Relaxed structures: BaRuO3

In BaRuO3, one Ru atom in 6 (site 1 of 2) was replaced by Se, Hf or Pt. All runs used one cell of 30 atoms, in which the atoms and the lattice relaxed.

Se substituting for Ru (site 1 of 2) in BaRuO3 (R-3m), 1 in 6, relaxed in r2SCAN:
{"group": "C2", "cell": {"a": 9.955, "b": 5.734, "c": 15.085, "beta": 100.8}, "sites": [["Ba", "4c", 0.1249, 0.2642, 0.9079], ["Ba", "4c", 0.148, 0.7493, 0.4283], ["Ba", "4c", 0.23, 0.7392, 0.7349], ["O", "4c", 0.0191, 0.4712, 0.2466], ["O", "4c", 0.0281, 0.966, 0.2731], ["O", "4c", 0.1007, 0.4838, 0.5909], ["O", "4c", 0.1007, 0.7654, 0.8989], ["O", "4c", 0.1028, 0.0197, 0.5827], ["O", "4c", 0.1084, 0.5627, 0.0677], ["O", "4c", 0.1304, 0.0037, 0.1139], ["O", "4c", 0.1349, 0.2589, 0.4165], ["O", "4c", 0.2267, 0.2196, 0.7503], ["Ru", "2b", 0, 0.2558, 0.5], ["Ru", "4c", 0.0435, 0.2397, 0.6713], ["Ru", "4c", 0.0805, 0.751, 0.185], ["Se", "2a", 0, 0.7707, 0]]}

Se substituting for Ru (site 1 of 2) in BaRuO3 (R-3m), 1 in 6, relaxed in PBEsol:
{"group": "C2", "cell": {"a": 9.853, "b": 5.676, "c": 15.024, "beta": 100.86}, "sites": [["Ba", "4c", 0.125, 0.2687, 0.9082], ["Ba", "4c", 0.1483, 0.7498, 0.4292], ["Ba", "4c", 0.229, 0.7384, 0.7353], ["O", "4c", 0.021, 0.4678, 0.2459], ["O", "4c", 0.0321, 0.9621, 0.275], ["O", "4c", 0.1008, 0.4848, 0.5918], ["O", "4c", 0.1017, 0.7689, 0.8974], ["O", "4c", 0.1029, 0.0188, 0.5832], ["O", "4c", 0.1093, 0.5615, 0.0695], ["O", "4c", 0.1299, 0.0053, 0.1123], ["O", "4c", 0.1363, 0.2593, 0.417], ["O", "4c", 0.2242, 0.217, 0.7524], ["Ru", "2b", 0, 0.2569, 0.5], ["Ru", "4c", 0.0423, 0.2387, 0.672], ["Ru", "4c", 0.0816, 0.7489, 0.1847], ["Se", "2a", 0, 0.7782, 0]]}

Se substituting for Ru (site 1 of 2) in BaRuO3 (R-3m), 1 in 6, relaxed in HSE06:
{"group": "C2", "cell": {"a": 9.908, "b": 5.75, "c": 15.11, "beta": 100.84}, "sites": [["Ba", "4c", 0.1174, 0.7658, 0.4023], ["Ba", "4c", 0.1454, 0.2456, 0.9279], ["Ba", "4c", 0.2296, 0.2396, 0.2318], ["O", "4c", 0.0226, 0.9634, 0.7424], ["O", "4c", 0.023, 0.4615, 0.777], ["O", "4c", 0.0938, 0.2648, 0.397], ["O", "4c", 0.0983, 0.9793, 0.0911], ["O", "4c", 0.1084, 0.5184, 0.0796], ["O", "4c", 0.112, 0.0699, 0.5645], ["O", "4c", 0.1304, 0.7661, 0.9155], ["O", "4c", 0.1358, 0.5067, 0.6195], ["O", "4c", 0.229, 0.7226, 0.2453], ["Ru", "2a", 0, 0.7509, 0], ["Ru", "4c", 0.0458, 0.7358, 0.1688], ["Ru", "4c", 0.0841, 0.2545, 0.6843], ["Se", "2b", 0, 0.2675, 0.5]]}

Se substituting for Ru (site 1 of 2) in BaRuO3 (R-3m), 1 in 6, relaxed in HISS:
{"group": "C2", "cell": {"a": 10.005, "b": 5.682, "c": 14.975, "beta": 98.8}, "sites": [["Ba", "4c", 0.1177, 0.2563, 0.9018], ["Ba", "4c", 0.1542, 0.7523, 0.4292], ["Ba", "4c", 0.2224, 0.7391, 0.7296], ["O", "4c", 0.0225, 0.472, 0.2503], ["O", "4c", 0.0443, 0.9787, 0.2779], ["O", "4c", 0.0884, 0.7552, 0.8932], ["O", "4c", 0.1006, 0.0316, 0.5832], ["O", "4c", 0.1021, 0.4778, 0.5911], ["O", "4c", 0.1121, 0.5664, 0.0606], ["O", "4c", 0.1379, 0.0027, 0.1188], ["O", "4c", 0.1396, 0.2622, 0.4168], ["O", "4c", 0.2251, 0.2088, 0.7527], ["Ru", "2b", 0, 0.2608, 0.5], ["Ru", "4c", 0.0355, 0.2408, 0.6694], ["Ru", "4c", 0.0884, 0.7535, 0.1833], ["Se", "2a", 0, 0.7592, 0]]}

Hf substituting for Ru (site 1 of 2) in BaRuO3 (R-3m), 1 in 6, relaxed in r2SCAN:
{"group": "R-3m", "cell": {"a": 5.798, "c": 43.432}, "sites": [["Ba", "6c", 0, 0, 0.1414], ["Ba", "6c", 0, 0, 0.252], ["Ba", "6c", 0, 0, 0.3616], ["Hf", "3a", 0, 0, 0], ["O", "18h", 0.0047, 0.5023, 0.2494], ["O", "18h", 0.0183, 0.5091, 0.6357], ["O", "18h", 0.0249, 0.5124, 0.1375], ["Ru", "3b", 0, 0, 0.5], ["Ru", "6c", 0, 0, 0.061], ["Ru", "6c", 0, 0, 0.4418]]}

Hf substituting for Ru (site 1 of 2) in BaRuO3 (R-3m), 1 in 6, relaxed in PBEsol:
{"group": "R-3m", "cell": {"a": 5.738, "c": 43.334}, "sites": [["Ba", "6c", 0, 0, 0.1376], ["Ba", "6c", 0, 0, 0.2478], ["Ba", "6c", 0, 0, 0.3589], ["Hf", "3b", 0, 0, 0.5], ["O", "18h", 0.0048, 0.5024, 0.7496], ["O", "18h", 0.0156, 0.5078, 0.1355], ["O", "18h", 0.0232, 0.5116, 0.6375], ["Ru", "3a", 0, 0, 0], ["Ru", "6c", 0, 0, 0.0582], ["Ru", "6c", 0, 0, 0.4393]]}

Hf substituting for Ru (site 1 of 2) in BaRuO3 (R-3m), 1 in 6, relaxed in HSE06:
{"group": "R-3m", "cell": {"a": 5.791, "c": 43.057}, "sites": [["Ba", "6c", 0, 0, 0.1415], ["Ba", "6c", 0, 0, 0.2518], ["Ba", "6c", 0, 0, 0.362], ["Hf", "3a", 0, 0, 0], ["O", "18h", 0.0045, 0.5023, 0.2495], ["O", "18h", 0.0191, 0.5096, 0.6353], ["O", "18h", 0.0258, 0.5129, 0.1374], ["Ru", "3b", 0, 0, 0.5], ["Ru", "6c", 0, 0, 0.0612], ["Ru", "6c", 0, 0, 0.4421]]}

Hf substituting for Ru (site 1 of 2) in BaRuO3 (R-3m), 1 in 6, relaxed in HISS:
{"group": "R-3m", "cell": {"a": 5.772, "c": 42.743}, "sites": [["Ba", "6c", 0, 0, 0.1385], ["Ba", "6c", 0, 0, 0.2496], ["Ba", "6c", 0, 0, 0.3572], ["Hf", "3b", 0, 0, 0.5], ["O", "18h", 0.0027, 0.5013, 0.7495], ["O", "18h", 0.0204, 0.5102, 0.1351], ["O", "18h", 0.0244, 0.5122, 0.6373], ["Ru", "3a", 0, 0, 0], ["Ru", "6c", 0, 0, 0.058], ["Ru", "6c", 0, 0, 0.4384]]}

Pt substituting for Ru (site 1 of 2) in BaRuO3 (R-3m), 1 in 6, relaxed in r2SCAN:
{"group": "R-3m", "cell": {"a": 5.746, "c": 43.781}, "sites": [["Ba", "6c", 0, 0, 0.1403], ["Ba", "6c", 0, 0, 0.2514], ["Ba", "6c", 0, 0, 0.358], ["O", "18h", 0.0029, 0.5015, 0.7488], ["O", "18h", 0.0214, 0.5107, 0.6375], ["O", "18h", 0.0284, 0.5142, 0.136], ["Pt", "3b", 0, 0, 0.5], ["Ru", "3a", 0, 0, 0], ["Ru", "6c", 0, 0, 0.058], ["Ru", "6c", 0, 0, 0.4385]]}

Pt substituting for Ru (site 1 of 2) in BaRuO3 (R-3m), 1 in 6, relaxed in PBEsol:
{"group": "R-3m", "cell": {"a": 5.686, "c": 43.691}, "sites": [["Ba", "6c", 0, 0, 0.1397], ["Ba", "6c", 0, 0, 0.2519], ["Ba", "6c", 0, 0, 0.3582], ["O", "18h", 0.0028, 0.5014, 0.7489], ["O", "18h", 0.0194, 0.5097, 0.6375], ["O", "18h", 0.026, 0.513, 0.1359], ["Pt", "3b", 0, 0, 0.5], ["Ru", "3a", 0, 0, 0], ["Ru", "6c", 0, 0, 0.058], ["Ru", "6c", 0, 0, 0.4388]]}

Pt substituting for Ru (site 1 of 2) in BaRuO3 (R-3m), 1 in 6, relaxed in HSE06:
{"group": "R-3m", "cell": {"a": 5.74, "c": 43.457}, "sites": [["Ba", "6c", 0, 0, 0.1396], ["Ba", "6c", 0, 0, 0.2523], ["Ba", "6c", 0, 0, 0.3575], ["O", "18h", 0.005, 0.5025, 0.749], ["O", "18h", 0.0215, 0.5107, 0.6375], ["O", "18h", 0.0342, 0.5171, 0.1356], ["Pt", "3b", 0, 0, 0.5], ["Ru", "3a", 0, 0, 0], ["Ru", "6c", 0, 0, 0.0576], ["Ru", "6c", 0, 0, 0.4377]]}

Pt substituting for Ru (site 1 of 2) in BaRuO3 (R-3m), 1 in 6, relaxed in HISS:
{"group": "R-3m", "cell": {"a": 5.728, "c": 43.088}, "sites": [["Ba", "6c", 0, 0, 0.1439], ["Ba", "6c", 0, 0, 0.2462], ["Ba", "6c", 0, 0, 0.3599], ["O", "18h", 0.0021, 0.501, 0.2495], ["O", "18h", 0.0198, 0.5099, 0.1374], ["O", "18h", 0.0357, 0.5179, 0.6356], ["Pt", "3a", 0, 0, 0], ["Ru", "3b", 0, 0, 0.5], ["Ru", "6c", 0, 0, 0.0624], ["Ru", "6c", 0, 0, 0.4424]]}
